Tetragonal CdHgI4 from first principles

The starting structure is that of HgI2 (P4_2/nmc), with half of the Hg replaced by Cd in one ordered arrangement.

The geometry is from PBE+D3(BJ) (Quantum ESPRESSO, 45 Ry cutoff) under symmetry constraints. Values from the machine-learned potential MACE-MPA-0+D3(BJ) follow a separate relaxation.

Computing times, on virtual CPUs of a shared server
Method | k-points | One run
PBE+D3(BJ) (Quantum ESPRESSO) | 6×6×2 | 79 s on 4 CPUs
r2SCAN+D3(BJ) (VASP) | 6×6×2 | not given
HSE06@PBE (GPAW) | 3×3×1 | not given
MACE-MPA-0+D3(BJ) | n/a | under 1 s on 1 CPU
One run is the wall time to compute the 6-atom cell from scratch, at fixed geometry with those k-points, plus any analysis of its bands, orbitals and charges, which differs between methods.

The formation energy's elemental references include the I2 molecule.

The crystal is tetragonal, P-4m2 (No. 115), with a = 4.401 Å, c = 12.481 Å. Its sites are Cd 1d (0, 0, 1/2); I 2g (1/2, 0, 0.1434), 2g (0, 1/2, 0.3590); Hg 1b (1/2, 1/2, 0). Cd has 4 I at 2.82 Å; Hg has 4 I at 2.84 Å.

Formation energy (eV/atom): PBE+D3(BJ) gives −0.700, MACE-MPA-0+D3(BJ) gives −0.737
Bulk modulus (GPa): PBE+D3(BJ) gives 14
Shear modulus (GPa): PBE+D3(BJ) gives 6

At 0 K, PBE+D3(BJ) finds no imaginary vibration at the zone centre, though PBE+D3(BJ) in the program VASP finds a vibration that is very soft or unstable.